Relaxed structures: VMoAs4

In VMoAs4, one As atom in 24 (next to 3 As, 2 Mo and 1 V) was replaced by P or Sn. All runs used one cell of 36 atoms, in which the atoms and the lattice relaxed.

VMoAs4 (Cm), relaxed in optPBE-vdW (VASP):
{"group": "Cm", "cell": {"a": 9.223, "b": 3.354, "c": 7.646, "beta": 119.61}, "sites": [["As", "2a", 0.0098, 0, 0.6692], ["As", "2a", 0.0569, 0.5, 0.2991], ["As", "2a", 0.248, 0.5, 0.0866], ["As", "2a", 0.3048, 0, 0.7375], ["Mo", "2a", 0.3101, 0, 0.3945], ["V", "2a", 0.4995, 0.5, 0.0005]]}

VMoAs4 (Cm), relaxed in HSE06 (our DFT code):
{"group": "Cm", "cell": {"a": 9.015, "b": 3.298, "c": 7.484, "beta": 119.79}, "sites": [["As", "2a", 0.0112, 0, 0.6712], ["As", "2a", 0.056, 0.5, 0.2975], ["As", "2a", 0.2479, 0.5, 0.0862], ["As", "2a", 0.3041, 0, 0.7371], ["Mo", "2a", 0.312, 0, 0.3946], ["V", "2a", 0.4981, 0.5, 0.0008]]}

P substituting for As (next to 3 As, 2 Mo and 1 V) in VMoAs4 (Cm), 1 in 24, relaxed in r2SCAN (our DFT code):
36
Lattice="-0.8037 4.9788 -6.5593 -0.8037 -4.9788 -6.5593 -9.042 0 0.0231" pbc="T T T"
As -4.199 0 -12.53
As -6.729 0 -11.161
Mo -4.769 -1.628 -10.492
Mo -9.315 0 -10.502
Mo -4.769 1.628 -10.492
As -3.999 -3.313 -8.712
As -8.536 -1.645 -8.697
P -4.062 0 -8.723
As -8.536 1.645 -8.697
As -3.999 3.313 -8.712
As -1.591 -3.32 -8.287
As -6.11 -1.647 -8.274
As -1.694 0 -8.3
As -6.11 1.647 -8.274
As -1.591 3.32 -8.287
V -0.826 -1.653 -6.565
V -5.307 0 -6.576
V -0.826 1.653 -6.565
V -5.327 -3.318 -6.543
V -5.327 3.318 -6.543
As -7.924 -3.321 -5.961
As -3.399 -1.661 -5.976
As -7.919 0 -5.963
As -3.399 1.661 -5.976
As -7.924 3.321 -5.961
As -1.397 -3.321 -4.607
As -5.907 -1.664 -4.597
As -1.397 0 -4.613
As -5.907 1.664 -4.597
As -1.397 3.321 -4.607
Mo -3.98 0 -3.959
Mo -8.495 -1.662 -3.95
Mo -8.495 1.662 -3.95
As -7.715 0 -2.145
As -5.305 0 -1.712
V -0.007 0 -0.004

P substituting for As (next to 3 As, 2 Mo and 1 V) in VMoAs4 (Cm), 1 in 24, relaxed in PBEsol (our DFT code):
36
Lattice="-0.8133 4.8794 -6.5456 -0.8133 -4.8794 -6.5456 -9.0055 0 0.0053" pbc="T T T"
As -4.194 0 -12.531
As -6.736 0 -11.132
Mo -4.779 -1.595 -10.477
Mo -9.308 0 -10.497
Mo -4.779 1.595 -10.477
As -3.999 -3.246 -8.697
As -8.52 -1.609 -8.69
P -4.071 0 -8.707
As -8.52 1.609 -8.69
As -3.999 3.246 -8.697
As -1.601 -3.253 -8.271
As -6.104 -1.614 -8.265
As -1.708 0 -8.284
As -6.104 1.614 -8.265
As -1.601 3.253 -8.271
V -0.825 -1.619 -6.551
V -5.288 0 -6.569
V -0.825 1.619 -6.551
V -5.309 -3.251 -6.539
V -5.309 3.251 -6.539
As -7.89 -3.253 -5.984
As -3.383 -1.627 -5.99
As -7.885 0 -5.983
As -3.383 1.627 -5.99
As -7.89 3.253 -5.984
As -1.414 -3.254 -4.582
As -5.904 -1.631 -4.579
As -1.412 0 -4.586
As -5.904 1.631 -4.579
As -1.414 3.254 -4.582
Mo -8.477 -1.629 -3.957
Mo -3.979 0 -3.957
Mo -8.477 1.629 -3.957
As -7.687 0 -2.153
As -5.287 0 -1.718
V -9.002 0 0

P substituting for As (next to 3 As, 2 Mo and 1 V) in VMoAs4 (Cm), 1 in 24, relaxed in optPBE-vdW (VASP):
36
Lattice="-0.8272 5.0211 -6.6329 -0.8272 -5.0211 -6.6329 -9.1963 0 0.0098" pbc="T T T"
As -4.289 0 -12.689
As -6.862 0 -11.278
Mo -4.868 -1.638 -10.615
Mo -9.496 0 -10.637
Mo -4.868 1.638 -10.615
As -4.082 -3.341 -8.82
As -8.697 -1.658 -8.812
P -4.146 0 -8.834
As -8.697 1.658 -8.812
As -4.082 3.341 -8.82
As -1.629 -3.348 -8.378
As -6.227 -1.661 -8.37
As -1.736 0 -8.392
As -6.227 1.661 -8.37
As -1.629 3.348 -8.378
V -5.398 0 -6.655
V -5.423 -3.346 -6.619
V -0.847 -1.666 -6.635
V -0.847 1.666 -6.635
V -5.423 3.346 -6.619
As -8.067 -3.348 -6.052
As -3.464 -1.676 -6.059
As -8.062 0 -6.052
As -3.464 1.676 -6.059
As -8.067 3.348 -6.052
As -1.43 0 -4.65
As -1.43 -3.349 -4.644
As -6.016 -1.679 -4.64
As -6.016 1.679 -4.64
As -1.43 3.349 -4.644
Mo -8.651 -1.676 -4.011
Mo -4.059 0 -4.012
Mo -8.651 1.676 -4.011
As -7.85 0 -2.187
As -5.396 0 -1.735
V -0.003 0 -0.001

P substituting for As (next to 3 As, 2 Mo and 1 V) in VMoAs4 (Cm), 1 in 24, relaxed in HSE06 (our DFT code):
36
Lattice="-0.7991 4.9374 -6.4795 -0.7991 -4.9374 -6.4795 -8.9919 0 0.0231" pbc="T T T"
V -1.613 0 -12.958
As -4.174 0 -12.393
As -6.694 0 -11.015
Mo -4.733 -1.618 -10.368
Mo -9.252 0 -10.376
Mo -4.733 1.618 -10.368
As -3.972 -3.286 -8.6
As -8.484 -1.632 -8.585
P -4.035 0 -8.61
As -8.484 1.632 -8.585
As -3.972 3.286 -8.6
As -1.583 -3.292 -8.185
As -6.078 -1.635 -8.171
As -1.686 0 -8.195
As -6.078 1.635 -8.171
As -1.583 3.292 -8.185
V -5.307 -3.292 -6.458
V -0.83 -1.641 -6.479
V -5.29 0 -6.489
V -0.83 1.641 -6.479
V -5.307 3.292 -6.458
As -7.879 -3.294 -5.904
As -3.381 -1.65 -5.92
As -7.875 0 -5.907
As -3.381 1.65 -5.92
As -7.879 3.294 -5.904
As -1.393 0 -4.552
As -1.392 -3.293 -4.544
As -5.879 -1.651 -4.536
As -5.879 1.651 -4.536
As -1.392 3.293 -4.544
Mo -8.438 -1.647 -3.907
Mo -3.947 0 -3.915
Mo -8.438 1.647 -3.907
As -7.668 0 -2.113
As -5.278 0 -1.69

Sn substituting for As (next to 3 As, 2 Mo and 1 V) in VMoAs4 (Cm), 1 in 24, relaxed in r2SCAN (our DFT code):
36
Lattice="-0.8281 5.0024 -6.5912 -0.8281 -5.0024 -6.5912 -9.1261 0 -0.0003" pbc="T T T"
V -1.677 0 -13.168
As -4.298 0 -12.593
As -6.805 0 -11.225
Mo -4.896 -1.715 -10.65
Mo -9.388 0 -10.588
Mo -4.896 1.715 -10.65
As -4.077 -3.329 -8.784
As -8.601 -1.683 -8.77
Sn -3.97 0 -8.751
As -8.601 1.683 -8.77
As -4.077 3.329 -8.784
As -1.636 -3.331 -8.313
As -6.178 -1.663 -8.325
As -1.488 0 -8.285
As -6.178 1.663 -8.325
As -1.636 3.331 -8.313
V -5.426 -3.336 -6.608
V -9.942 -1.682 -6.573
V -9.942 1.682 -6.573
V -5.426 3.336 -6.608
V -5.47 0 -6.507
As -8.018 -3.334 -6.001
As -3.465 -1.645 -6.027
As -8.032 0 -5.991
As -3.465 1.645 -6.027
As -8.018 3.334 -6.001
As -1.43 -3.342 -4.637
As -6.014 -1.667 -4.631
As -1.431 0 -4.634
As -6.014 1.667 -4.631
As -1.43 3.342 -4.637
Mo -8.604 -1.669 -3.978
Mo -4.026 0 -3.996
Mo -8.604 1.669 -3.978
As -7.813 0 -2.17
As -5.377 0 -1.736

Sn substituting for As (next to 3 As, 2 Mo and 1 V) in VMoAs4 (Cm), 1 in 24, relaxed in PBEsol (our DFT code):
36
Lattice="-0.839 4.9064 -6.5733 -0.839 -4.9064 -6.5733 -9.0883 0 -0.02" pbc="T T T"
V -1.688 0 -13.131
As -4.295 0 -12.58
As -6.814 0 -11.187
Mo -4.907 -1.686 -10.626
Mo -9.382 0 -10.577
Mo -4.907 1.686 -10.626
As -4.08 -3.268 -8.762
As -8.584 -1.657 -8.761
As -8.584 1.657 -8.761
As -4.08 3.268 -8.762
Sn -3.958 0 -8.74
As -1.648 -3.268 -8.289
As -6.172 -1.632 -8.314
As -1.496 0 -8.261
As -6.172 1.632 -8.314
As -1.648 3.268 -8.289
V -5.408 -3.273 -6.596
V -9.906 -1.653 -6.574
V -9.906 1.653 -6.574
V -5.408 3.273 -6.596
V -5.456 0 -6.507
As -7.984 -3.271 -6.022
As -3.452 -1.617 -6.034
As -7.999 0 -6.017
As -3.452 1.617 -6.034
As -7.984 3.271 -6.022
As -1.446 -3.276 -4.607
As -6.013 -1.633 -4.618
As -1.447 0 -4.605
As -6.013 1.633 -4.618
As -1.446 3.276 -4.607
Mo -8.588 -1.635 -3.986
Mo -4.027 0 -3.996
Mo -8.588 1.635 -3.986
As -7.786 0 -2.178
As -5.359 0 -1.742

Sn substituting for As (next to 3 As, 2 Mo and 1 V) in VMoAs4 (Cm), 1 in 24, relaxed in optPBE-vdW (VASP):
36
Lattice="-0.8532 5.0439 -6.6649 -0.8532 -5.0439 -6.6649 -9.2826 0 -0.0153" pbc="T T T"
V -1.72 0 -13.312
As -4.391 0 -12.75
As -6.942 0 -11.342
Mo -5.003 -1.731 -10.777
Mo -5.003 1.731 -10.777
Mo -9.572 0 -10.723
As -4.162 -3.358 -8.893
As -8.764 -1.698 -8.888
Sn -4.053 0 -8.864
As -8.764 1.698 -8.888
As -4.162 3.358 -8.893
As -1.674 -3.359 -8.403
As -6.296 -1.678 -8.421
As -1.535 0 -8.375
As -6.296 1.678 -8.421
As -1.674 3.359 -8.403
V -5.525 -3.364 -6.684
V -10.119 -1.697 -6.657
V -10.119 1.697 -6.657
V -5.525 3.364 -6.684
V -5.571 0 -6.586
As -8.163 -3.363 -6.094
As -3.534 -1.661 -6.11
As -8.178 0 -6.087
As -3.534 1.661 -6.11
As -8.163 3.363 -6.094
As -1.463 -3.369 -4.675
As -6.126 -1.68 -4.678
As -1.463 0 -4.67
As -6.126 1.68 -4.678
As -1.463 3.369 -4.675
Mo -4.106 0 -4.052
Mo -8.763 -1.683 -4.042
Mo -8.763 1.683 -4.042
As -7.951 0 -2.215
As -5.469 0 -1.76

Sn substituting for As (next to 3 As, 2 Mo and 1 V) in VMoAs4 (Cm), 1 in 24, relaxed in HSE06 (our DFT code):
36
Lattice="-0.8261 4.9561 -6.5195 -0.8261 -4.9561 -6.5195 -9.0742 0 -0.0039" pbc="T T T"
V -1.691 0 -13.013
As -4.294 0 -12.483
As -6.772 0 -11.107
Mo -4.865 -1.707 -10.547
Mo -9.33 0 -10.491
Mo -4.865 1.707 -10.547
As -4.054 -3.293 -8.676
As -8.548 -1.663 -8.68
Sn -3.944 0 -8.674
As -8.548 1.663 -8.68
As -4.054 3.293 -8.676
As -1.636 -3.296 -8.213
As -6.149 -1.646 -8.242
As -1.482 0 -8.205
As -6.149 1.646 -8.242
As -1.636 3.296 -8.213
V -5.409 -3.291 -6.529
V -9.889 -1.654 -6.504
V -5.436 0 -6.455
V -9.889 1.654 -6.504
V -5.409 3.291 -6.529
As -7.98 -3.283 -5.956
As -3.437 -1.605 -5.971
As -3.437 1.605 -5.971
As -7.98 3.283 -5.956
As -7.976 0 -5.939
As -1.428 -3.294 -4.586
As -5.984 -1.628 -4.57
As -1.43 0 -4.574
As -5.984 1.628 -4.57
As -1.428 3.294 -4.586
Mo -8.547 -1.642 -3.932
Mo -3.999 0 -3.939
Mo -8.547 1.642 -3.932
As -7.767 0 -2.126
As -5.355 0 -1.702
